PrMn9In2 (P4/mbm)

The starting structure is that of SmCu9In2 (P4/mbm), with Sm replaced by Pr, and Cu replaced by Mn.

VASP relaxed the atoms and the lattice in PBE, with PBE PAW potentials (Mn_pv, In_d, Pr_3), a 520 eV cutoff, Gaussian smearing of 0.1 eV and 3×3×6 k-points along the computed cell's own vectors. The spins are collinear and spin–orbit coupling is left out, so no moment has an orbital part. An atom's moment is the part within a sphere round it, so the atoms' moments needn't add up to the cell's. In a test, such moments on V to Ni lay typically 0.2 to 0.4 μB from measured ordered moments.

Computing times, on virtual CPUs of a shared Intel Xeon server
Method | k-points | Work | Runs | Total CPU time
PBE (VASP) | 3×3×6 | 1 cell of 24 atoms, relaxed | 4 | 5.4 h
A total includes any relaxation, mostly from another method's geometry, and further runs for band edges, spin states, other properties or references, whose cells and meshes can differ.

The 4f electrons of Pr are frozen in the core, as in Pr³⁺, so no computed moment includes theirs. By Hund's rules the free ion has 3.2 μB, from spin and orbit together, and a crystal's field can lower that. The PBE formation energy is against the pure elements, each relaxed by the same method, and has no fitted corrections. In a test on known compounds, such values lay typically 0.05 eV per atom from measured enthalpies, and over 0.18 in one case of ten.

Net spin moment of the 24-atom cell, without the 4f electrons of Pr: PBE gives 4.84 μB
Formation energy: PBE gives 0.092 eV/atom
Volume: PBE gives 15.37 Å³ per atom

In PBE the state given has antiparallel spins that don't cancel, and no gap or one of under 0.1 eV. Its spins started with sizes of 4 μB on Mn. The crystal was relaxed from a start with parallel spins. No other order was tried, so the true one is left open. The relaxation kept the symmetry of the atoms and their starting spins. Any distortions of under 0.02 Å were then averaged out.

As the formation energy is positive, the crystal is unstable against its elements in this method.

The crystal is tetragonal, P4/mbm (No. 127), with a = 8.544 Å, c = 5.052 Å. These and the sites are of the conventional cell, and the computed one has 24 atoms.

Element | Site | Position | Spin moment in PBE, without the 4f electrons of Pr (μB)
Mn | 2c | 0, 1/2, 1/2 | 1.65
Mn | 8j | 0.0707, 0.2151, 1/2 | 2.58
Mn | 8k | 0.3256, 0.1744, 0.2521 | −2.41
In | 4g | 0.1241, 0.3759, 0 | 0.00
Pr | 2a | 0, 0, 0 | 0.00